Relaxed structures: Rb2ZrCl2I4

Films of Rb2ZrCl2I4 with (001) faces were cut to different thicknesses. Each has the bulk's composition, and bare surfaces. Indices refer to the conventional cell of the ordered crystal (C2/m). The in-plane lattice was held at the bulk's, and all atoms relaxed.

Rb2ZrCl2I4 (C2/m), relaxed in PBEsol:
{"group": "C2/m", "cell": {"a": 12.832, "b": 8.055, "c": 6.48, "beta": 99.29}, "sites": [["Cl", "4i", 0.1485, 0, 0.2846], ["I", "8j", 0.1015, 0.2521, 0.7926], ["Rb", "4i", 0.1597, 0.5, 0.2892], ["Zr", "2a", 0, 0, 0]]}

Rb2ZrCl2I4 (C2/m), relaxed in r2SCAN+rVV10:
{"group": "C2/m", "cell": {"a": 12.844, "b": 8.096, "c": 6.443, "beta": 98.56}, "sites": [["Cl", "4i", 0.1474, 0, 0.2866], ["I", "8j", 0.1035, 0.2525, 0.7908], ["Rb", "4i", 0.1579, 0.5, 0.2947], ["Zr", "2a", 0, 0, 0]]}

Rb2ZrCl2I4 (C2/m), relaxed in HSE06:
{"group": "C2/m", "cell": {"a": 13.205, "b": 8.279, "c": 6.809, "beta": 101.18}, "sites": [["Cl", "4i", 0.1493, 0, 0.2743], ["I", "8j", 0.0953, 0.2474, 0.8004], ["Rb", "4i", 0.1666, 0.5, 0.2769], ["Zr", "2a", 0, 0, 0]]}

The (001) surface of Rb2ZrCl2I4 (C2/m), 6.4 Å film, relaxed in r2SCAN:
9
Lattice="7.7158 0.004 0 -3.3509 6.9501 0 0 0 16.6983" pbc="T T F"
I 1.069 1.722 6.577
I 3.279 5.243 6.577
Cl 5.036 1.686 7.092
Rb -0.567 5.203 7.142
Zr 6.814 0.57 8.349
Rb 3.129 2.883 9.557
Cl -2.475 6.4 9.606
I -0.718 2.843 10.121
I 1.492 6.365 10.121

The (001) surface of Rb2ZrCl2I4 (C2/m), 6.4 Å film, relaxed in PBEsol:
9
Lattice="7.5751 0.0005 0 -3.2929 6.822 0 0 0 16.6983" pbc="T T F"
I 1.068 1.697 6.595
I 3.218 5.122 6.595
Cl 4.929 1.661 7.089
Rb -0.558 5.105 7.161
Zr 6.69 0.556 8.349
Rb 3.069 2.829 9.537
Cl -2.418 6.273 9.61
I -0.707 2.812 10.104
I 1.443 6.237 10.104

The (001) surface of Rb2ZrCl2I4 (C2/m), 6.4 Å film, relaxed in r2SCAN+rVV10:
9
Lattice="7.5898 0.0145 0 -3.2866 6.8413 0 0 0 16.6983" pbc="T T F"
I 1.08 1.702 6.58
I 3.24 5.144 6.58
Cl 4.933 1.682 7.085
Rb -0.544 5.12 7.126
Zr 6.703 0.571 8.349
Rb 3.075 2.848 9.572
Cl -2.403 6.286 9.614
I -0.709 2.825 10.118
I 1.451 6.266 10.118

The (001) surface of Rb2ZrCl2I4 (C2/m), 6.4 Å film, relaxed in HSE06:
9
Lattice="7.7896 -0.0042 0 -3.3904 7.0131 0 0 0 16.6983" pbc="T T F"
I 1.049 1.729 6.581
I 3.298 5.313 6.581
Cl 5.105 1.681 7.104
Rb -0.579 5.248 7.156
Zr 6.879 0.568 8.349
Rb 3.156 2.904 9.542
Cl -2.528 6.472 9.595
I -0.721 2.84 10.117
I 1.528 6.424 10.117

The (001) surface of Rb2ZrCl2I4 (C2/m), 12.8 Å film, relaxed in r2SCAN:
18
Lattice="7.7158 0.004 0 -3.3509 6.9501 0 0 0 23.0924" pbc="T T F"
Cl 5.321 1.507 6.513
Rb -0.401 5.099 6.708
I 1.353 1.583 6.842
I 3.527 5.048 6.842
Zr 6.748 0.611 8.252
I -1.141 3.118 9.706
I 1.061 6.626 9.706
Cl -2.87 6.648 10.009
Rb 2.791 3.095 10.133
Rb -1.132 5.557 12.96
Cl 4.529 2.004 13.083
I 0.599 2.026 13.386
I 2.8 5.534 13.386
Zr 5.978 1.095 14.841
I 3.658 0.119 16.25
I 5.848 3.608 16.25
Rb 2.061 3.553 16.384
Cl 7.405 0.199 16.579

The (001) surface of Rb2ZrCl2I4 (C2/m), 12.8 Å film, relaxed in PBEsol:
18
Lattice="7.5751 0.0005 0 -3.2929 6.822 0 0 0 23.0924" pbc="T T F"
Cl 5.258 1.455 6.562
Rb -0.341 4.969 6.77
I 1.398 1.532 6.927
I 3.511 4.898 6.927
Zr 6.66 0.575 8.309
I -1.097 3.063 9.739
I 1.047 6.479 9.739
Rb 2.75 3.029 10.146
Cl -2.784 6.502 10.072
Rb -1.125 5.461 12.946
Cl 4.409 1.988 13.02
I 0.578 2.011 13.354
I 2.722 5.427 13.354
Zr 5.834 1.093 14.783
I 3.521 0.136 16.165
I 5.69 3.593 16.165
Rb 1.967 3.521 16.322
Cl 7.236 0.214 16.531

The (001) surface of Rb2ZrCl2I4 (C2/m), 12.8 Å film, relaxed in r2SCAN+rVV10:
18
Lattice="7.5898 0.0145 0 -3.2866 6.8413 0 0 0 23.0924" pbc="T T F"
Cl 5.225 1.499 6.557
Rb -0.356 5.002 6.729
I 1.37 1.559 6.931
I 3.495 4.944 6.931
Zr 6.629 0.617 8.321
I -1.147 3.112 9.75
I 1.001 6.536 9.75
Cl -2.821 6.549 10.097
Rb 2.711 3.077 10.194
Rb -1.067 5.448 12.898
Cl 4.465 1.976 12.995
I 0.643 1.989 13.343
I 2.792 5.412 13.343
Zr 5.892 1.08 14.771
I 3.561 0.125 16.161
I 5.739 3.595 16.161
Rb 2 3.523 16.363
Cl 7.296 0.199 16.535

The (001) surface of Rb2ZrCl2I4 (C2/m), 19.2 Å film, relaxed in r2SCAN:
27
Lattice="7.7158 0.004 0 -3.3509 6.9501 0 0 0 29.4866" pbc="T T F"
Cl 5.355 1.486 6.439
Rb -0.361 5.073 6.623
I 1.391 1.557 6.769
I 3.567 5.025 6.769
Zr 6.782 0.59 8.176
I -1.102 3.098 9.626
I 1.096 6.6 9.626
Cl -2.841 6.63 9.944
Rb 2.812 3.082 10.068
Rb -1.151 5.569 12.84
Cl 4.537 1.999 12.914
I 0.587 2.056 13.405
I 2.768 5.532 13.405
Zr 5.912 1.136 14.743
I 3.522 0.212 16.082
I 5.705 3.69 16.082
Cl 7.288 0.273 16.572
Rb 1.909 3.649 16.646
Rb -2.054 6.136 19.418
Cl 3.599 2.588 19.543
I -0.338 2.618 19.86
I 1.86 6.12 19.86
Zr 5.043 1.682 21.31
I 2.718 0.711 22.718
I 4.906 4.197 22.718
Rb 1.119 4.145 22.863
Cl 6.469 0.786 23.048

The (001) surface of Rb2ZrCl2I4 (C2/m), 19.2 Å film, relaxed in PBEsol:
27
Lattice="7.5751 0.0005 0 -3.2929 6.822 0 0 0 29.4866" pbc="T T F"
Cl 5.32 1.416 6.553
Rb -0.276 4.928 6.761
I 1.462 1.488 6.915
I 3.577 4.859 6.915
Zr 6.721 0.536 8.298
I -1.029 3.021 9.728
I 1.114 6.436 9.728
Rb 2.802 2.996 10.128
Cl -2.722 6.464 10.064
Cl 4.446 1.964 12.917
Rb -1.113 5.453 12.898
I 0.598 2.019 13.422
I 2.724 5.406 13.422
Zr 5.804 1.112 14.743
I 3.435 0.205 16.065
I 5.591 3.64 16.065
Cl 7.162 0.26 16.57
Rb 1.852 3.592 16.588
Cl 3.462 2.582 19.422
Rb -2.062 6.05 19.358
I -0.375 2.61 19.759
I 1.769 6.025 19.759
Zr 4.887 1.688 21.189
I 2.571 0.736 22.571
I 4.738 4.187 22.571
Rb 1.016 4.118 22.726
Cl 6.288 0.808 22.934

The (001) surface of Rb2ZrCl2I4 (C2/m), 19.2 Å film, relaxed in r2SCAN+rVV10:
27
Lattice="7.5898 0.0145 0 -3.2866 6.8413 0 0 0 29.4866" pbc="T T F"
Cl 5.233 1.494 6.555
Rb -0.343 4.994 6.725
I 1.379 1.551 6.944
I 3.506 4.94 6.944
Zr 6.63 0.617 8.327
I -1.148 3.116 9.747
I 0.998 6.535 9.747
Cl -2.831 6.556 10.119
Rb 2.693 3.088 10.207
Cl 4.443 1.99 12.921
Rb -1.105 5.472 12.865
I 0.609 2.029 13.407
I 2.741 5.425 13.407
Zr 5.817 1.127 14.743
I 3.435 0.21 16.079
I 5.607 3.671 16.079
Cl 7.192 0.264 16.566
Rb 1.864 3.609 16.621
Rb -1.935 5.993 19.279
Cl 3.59 2.525 19.367
I -0.24 2.546 19.74
I 1.906 5.965 19.74
Zr 5.005 1.637 21.16
I 2.665 0.689 22.543
I 4.841 4.156 22.543
Rb 1.101 4.087 22.762
Cl 6.402 0.76 22.931

The (001) surface of Rb2ZrCl2I4 (C2/m), 19.2 Å film, relaxed in HSE06:
27
Lattice="7.7896 -0.0042 0 -3.3904 7.0131 0 0 0 29.4866" pbc="T T F"
Cl 5.409 1.49 6.398
I 1.359 1.57 6.636
Rb -0.413 5.144 6.605
I 3.576 5.103 6.636
Zr 6.867 0.575 8.078
I -1.051 3.062 9.56
I 1.185 6.624 9.56
Cl -2.836 6.665 9.793
Rb 2.916 3.055 9.901
Cl 4.595 2.001 12.928
Rb -1.203 5.64 12.885
I 0.554 2.072 13.408
I 2.774 5.609 13.408
Zr 5.968 1.139 14.743
I 3.592 0.211 16.078
I 5.771 3.683 16.078
Cl 7.34 0.278 16.559
Rb 1.958 3.656 16.602
Rb -2.161 6.241 19.586
Cl 3.591 2.631 19.693
I -0.43 2.672 19.926
I 1.806 6.235 19.926
Zr 5.068 1.704 21.408
I 2.787 0.713 22.851
Rb 1.168 4.152 22.882
I 4.969 4.189 22.851
Cl 6.526 0.789 23.089
